Relaxed structures: CaMoO4

Biaxial strain was applied to CaMoO4 in the (110) plane. Positive strain is tensile. The atoms and the rest of the lattice relaxed, so that the only stress is the imposed one.

CaMoO4 (I41/a), +1% biaxial strain in the (110) plane, relaxed in r2SCAN (our DFT code):
{"group": "C2/c", "cell": {"a": 7.335, "b": 11.496, "c": 5.218, "beta": 134.33}, "sites": [["Ca", "4e", 0, 0.3748, 0.75], ["Mo", "4e", 0, 0.1235, 0.25], ["O", "8f", 0.1493, 0.2087, 0.156], ["O", "8f", 0.2424, 0.0406, 0.6416]]}

CaMoO4 (I41/a), +1% biaxial strain in the (110) plane, relaxed in LDA (CP2K):
{"group": "C2/c", "cell": {"a": 7.224, "b": 11.251, "c": 5.131, "beta": 134.13}, "sites": [["Ca", "4e", 0, 0.3746, 0.75], ["Mo", "4e", 0, 0.1219, 0.25], ["O", "8f", 0.1547, 0.2106, 0.1607], ["O", "8f", 0.2436, 0.0377, 0.6525]]}

CaMoO4 (I41/a), +2% biaxial strain in the (110) plane, relaxed in r2SCAN (our DFT code):
{"group": "C2/c", "cell": {"a": 7.285, "b": 11.61, "c": 5.216, "beta": 133.72}, "sites": [["Ca", "4e", 0, 0.3747, 0.75], ["Mo", "4e", 0, 0.1222, 0.25], ["O", "8f", 0.1485, 0.2076, 0.1544], ["O", "8f", 0.2421, 0.041, 0.6396]]}

CaMoO4 (I41/a), +2% biaxial strain in the (110) plane, relaxed in PBEsol (our DFT code):
{"group": "C2/c", "cell": {"a": 7.246, "b": 11.531, "c": 5.187, "beta": 133.64}, "sites": [["Ca", "4e", 0, 0.3746, 0.75], ["Mo", "4e", 0, 0.1215, 0.25], ["O", "8f", 0.1494, 0.2081, 0.1548], ["O", "8f", 0.2429, 0.0399, 0.6424]]}

CaMoO4 (I41/a), +2% biaxial strain in the (110) plane, relaxed in LDA (CP2K):
{"group": "C2/c", "cell": {"a": 7.161, "b": 11.362, "c": 5.114, "beta": 133.35}, "sites": [["Ca", "4e", 0, 0.3744, 0.75], ["Mo", "4e", 0, 0.1194, 0.25], ["O", "8f", 0.1526, 0.209, 0.1581], ["O", "8f", 0.2436, 0.0377, 0.6528]]}

CaMoO4 (I41/a), +3% biaxial strain in the (110) plane, relaxed in r2SCAN (our DFT code):
{"group": "C2/c", "cell": {"a": 7.239, "b": 11.724, "c": 5.218, "beta": 133.16}, "sites": [["Ca", "4e", 0, 0.3747, 0.75], ["Mo", "4e", 0, 0.1211, 0.25], ["O", "8f", 0.148, 0.2065, 0.1532], ["O", "8f", 0.2417, 0.0413, 0.6371]]}

CaMoO4 (I41/a), +3% biaxial strain in the (110) plane, relaxed in PBEsol (our DFT code):
{"group": "C2/c", "cell": {"a": 7.198, "b": 11.644, "c": 5.187, "beta": 133.05}, "sites": [["Ca", "4e", 0, 0.3746, 0.75], ["Mo", "4e", 0, 0.1201, 0.25], ["O", "8f", 0.1487, 0.2068, 0.1535], ["O", "8f", 0.2426, 0.0401, 0.6403]]}

CaMoO4 (I41/a), +3% biaxial strain in the (110) plane, relaxed in LDA (CP2K):
{"group": "C2/c", "cell": {"a": 7.105, "b": 11.474, "c": 5.103, "beta": 132.62}, "sites": [["Ca", "4e", 0, 0.3743, 0.75], ["Mo", "4e", 0, 0.1172, 0.25], ["O", "8f", 0.1512, 0.2075, 0.1562], ["O", "8f", 0.2434, 0.0378, 0.6526]]}

CaMoO4 (I41/a), +3% biaxial strain in the (110) plane, other dimensions held, relaxed in r2SCAN (our DFT code):
{"group": "C2/c", "cell": {"a": 7.391, "b": 11.724, "c": 5.305, "beta": 134.15}, "sites": [["Ca", "4e", 0, 0.3754, 0.75], ["Mo", "4e", 0, 0.1268, 0.25], ["O", "8f", 0.1419, 0.2082, 0.6333], ["O", "8f", 0.2429, 0.0431, 0.347]]}

CaMoO4 (I41/a), +3% biaxial strain in the (110) plane, other dimensions held, relaxed in PBEsol (our DFT code):
{"group": "C2/c", "cell": {"a": 7.361, "b": 11.644, "c": 5.284, "beta": 134.15}, "sites": [["Ca", "4e", 0, 0.3755, 0.75], ["Mo", "4e", 0, 0.1271, 0.25], ["O", "8f", 0.1429, 0.2092, 0.6352], ["O", "8f", 0.2435, 0.0424, 0.347]]}

CaMoO4 (I41/a), +3% biaxial strain in the (110) plane, other dimensions held, relaxed in LDA (CP2K):
{"group": "C2/c", "cell": {"a": 7.293, "b": 11.474, "c": 5.235, "beta": 134.15}, "sites": [["Ca", "4e", 0, 0.3754, 0.75], ["Mo", "4e", 0, 0.1276, 0.25], ["O", "8f", 0.1496, 0.2107, 0.643], ["O", "8f", 0.2439, 0.041, 0.3432]]}
